Relaxed structures: NaScBi2O6

Biaxial strain was applied to NaScBi2O6 in the (0001) plane. Positive strain is tensile. Indices refer to the conventional cell of the ordered crystal (R3). The atoms and the rest of the lattice relaxed, so that the only stress is the imposed one.

NaScBi2O6 (R3), -3% biaxial strain in the (0001) plane, relaxed in r2SCAN:
{"group": "R3", "cell": {"a": 5.436, "c": 16.006}, "sites": [["Bi", "3a", 0, 0, 0.2132], ["Bi", "3a", 0, 0, 0.7253], ["Na", "3a", 0, 0, 0.0049], ["O", "9b", 0.0195, 0.3773, 0.7923], ["O", "9b", 0.0548, 0.6997, 0.2759], ["Sc", "3a", 0, 0, 0.5211]]}

NaScBi2O6 (R3), -3% biaxial strain in the (0001) plane, relaxed in PBEsol:
{"group": "R3", "cell": {"a": 5.438, "c": 15.949}, "sites": [["Bi", "3a", 0, 0, 0.2753], ["Bi", "3a", 0, 0, 0.7866], ["Na", "3a", 0, 0, 0.9959], ["O", "9b", 0.0248, 0.6328, 0.0565], ["O", "9b", 0.0449, 0.3517, 0.5413], ["Sc", "3a", 0, 0, 0.4795]]}

NaScBi2O6 (R3), -3% biaxial strain in the (0001) plane, relaxed in r2SCAN+D3(BJ):
{"group": "R3", "cell": {"a": 5.42, "c": 15.909}, "sites": [["Bi", "3a", 0, 0, 0.2134], ["Bi", "3a", 0, 0, 0.7251], ["Na", "3a", 0, 0, 0.0056], ["O", "9b", 0.0196, 0.3791, 0.7918], ["O", "9b", 0.0534, 0.698, 0.2763], ["Sc", "3a", 0, 0, 0.5207]]}

NaScBi2O6 (R3), -1.5% biaxial strain in the (0001) plane, relaxed in r2SCAN:
{"group": "R3", "cell": {"a": 5.52, "c": 15.74}, "sites": [["Bi", "3a", 0, 0, 0.2135], ["Bi", "3a", 0, 0, 0.7256], ["Na", "3a", 0, 0, 0.0029], ["O", "9b", 0.0203, 0.3795, 0.7923], ["O", "9b", 0.0599, 0.7042, 0.2769], ["Sc", "3a", 0, 0, 0.5196]]}

NaScBi2O6 (R3), -1.5% biaxial strain in the (0001) plane, relaxed in PBEsol:
{"group": "R3", "cell": {"a": 5.522, "c": 15.694}, "sites": [["Bi", "3a", 0, 0, 0.2748], ["Bi", "3a", 0, 0, 0.7863], ["Na", "3a", 0, 0, 0.998], ["O", "9b", 0.0253, 0.6284, 0.0558], ["O", "9b", 0.0464, 0.3524, 0.5412], ["Sc", "3a", 0, 0, 0.4808]]}

NaScBi2O6 (R3), -1.5% biaxial strain in the (0001) plane, relaxed in r2SCAN+D3(BJ):
{"group": "R3", "cell": {"a": 5.504, "c": 15.639}, "sites": [["Bi", "3a", 0, 0, 0.2744], ["Bi", "3a", 0, 0, 0.7862], ["Na", "3a", 0, 0, 0.9964], ["O", "9b", 0.0226, 0.6308, 0.0562], ["O", "9b", 0.048, 0.3538, 0.5416], ["Sc", "3a", 0, 0, 0.4807]]}

NaScBi2O6 (R3), +1.5% biaxial strain in the (0001) plane, relaxed in r2SCAN:
{"group": "R3", "cell": {"a": 5.688, "c": 15.241}, "sites": [["Bi", "3a", 0, 0, 0.2142], ["Bi", "3a", 0, 0, 0.7266], ["Na", "3a", 0, 0, 0.9995], ["O", "9b", 0.0218, 0.3829, 0.7922], ["O", "9b", 0.0685, 0.7114, 0.2785], ["Sc", "3a", 0, 0, 0.5167]]}

NaScBi2O6 (R3), +1.5% biaxial strain in the (0001) plane, relaxed in PBEsol:
{"group": "R3", "cell": {"a": 5.69, "c": 15.211}, "sites": [["Bi", "3a", 0, 0, 0.2736], ["Bi", "3a", 0, 0, 0.7856], ["Na", "3a", 0, 0, 0.0017], ["O", "9b", 0.0267, 0.6216, 0.0544], ["O", "9b", 0.0488, 0.3536, 0.5411], ["Sc", "3a", 0, 0, 0.4834]]}

NaScBi2O6 (R3), +1.5% biaxial strain in the (0001) plane, relaxed in r2SCAN+D3(BJ):
{"group": "R3", "cell": {"a": 5.672, "c": 15.128}, "sites": [["Bi", "3a", 0, 0, 0.273], ["Bi", "3a", 0, 0, 0.7855], ["Na", "3a", 0, 0, 0.0001], ["O", "9b", 0.024, 0.6237, 0.0545], ["O", "9b", 0.0515, 0.3552, 0.5417], ["Sc", "3a", 0, 0, 0.4837]]}

NaScBi2O6 (R3), +3% biaxial strain in the (0001) plane, relaxed in r2SCAN:
{"group": "R3", "cell": {"a": 5.772, "c": 15.013}, "sites": [["Bi", "3a", 0, 0, 0.2729], ["Bi", "3a", 0, 0, 0.7856], ["Na", "3a", 0, 0, 0.0021], ["O", "9b", 0.0248, 0.6192, 0.0541], ["O", "9b", 0.0508, 0.3557, 0.5411], ["Sc", "3a", 0, 0, 0.4846]]}

NaScBi2O6 (R3), +3% biaxial strain in the (0001) plane, relaxed in PBEsol:
{"group": "R3", "cell": {"a": 5.774, "c": 14.992}, "sites": [["Bi", "3a", 0, 0, 0.2146], ["Bi", "3a", 0, 0, 0.727], ["Na", "3a", 0, 0, 0.9967], ["O", "9b", 0.0207, 0.3828, 0.7923], ["O", "9b", 0.0752, 0.7143, 0.2795], ["Sc", "3a", 0, 0, 0.5154]]}

NaScBi2O6 (R3), +3% biaxial strain in the (0001) plane, relaxed in r2SCAN+D3(BJ):
{"group": "R3", "cell": {"a": 5.756, "c": 14.895}, "sites": [["Bi", "3a", 0, 0, 0.2148], ["Bi", "3a", 0, 0, 0.7276], ["Na", "3a", 0, 0, 0.9982], ["O", "9b", 0.0226, 0.3859, 0.7916], ["O", "9b", 0.0707, 0.7124, 0.2796], ["Sc", "3a", 0, 0, 0.515]]}

NaScBi2O6 (R3), +3% biaxial strain in the (0001) plane, other dimensions held, relaxed in r2SCAN:
{"group": "R3", "cell": {"a": 5.772, "c": 15.484}, "sites": [["Bi", "3a", 0, 0, 0.2739], ["Bi", "3a", 0, 0, 0.7867], ["Na", "3a", 0, 0, 0.0028], ["O", "9b", 0.0235, 0.6156, 0.0557], ["O", "9b", 0.0444, 0.3548, 0.5395], ["Sc", "3a", 0, 0, 0.4822]]}

NaScBi2O6 (R3), +3% biaxial strain in the (0001) plane, other dimensions held, relaxed in PBEsol:
{"group": "R3", "cell": {"a": 5.774, "c": 15.447}, "sites": [["Bi", "3a", 0, 0, 0.2134], ["Bi", "3a", 0, 0, 0.7256], ["Na", "3a", 0, 0, 0.996], ["O", "9b", 0.0197, 0.3772, 0.7939], ["O", "9b", 0.0781, 0.7181, 0.2783], ["Sc", "3a", 0, 0, 0.5175]]}

NaScBi2O6 (R3), +3% biaxial strain in the (0001) plane, other dimensions held, relaxed in r2SCAN+D3(BJ):
{"group": "R3", "cell": {"a": 5.756, "c": 15.378}, "sites": [["Bi", "3a", 0, 0, 0.2136], ["Bi", "3a", 0, 0, 0.7262], ["Na", "3a", 0, 0, 0.9979], ["O", "9b", 0.0216, 0.3795, 0.7933], ["O", "9b", 0.0731, 0.716, 0.278], ["Sc", "3a", 0, 0, 0.5173]]}
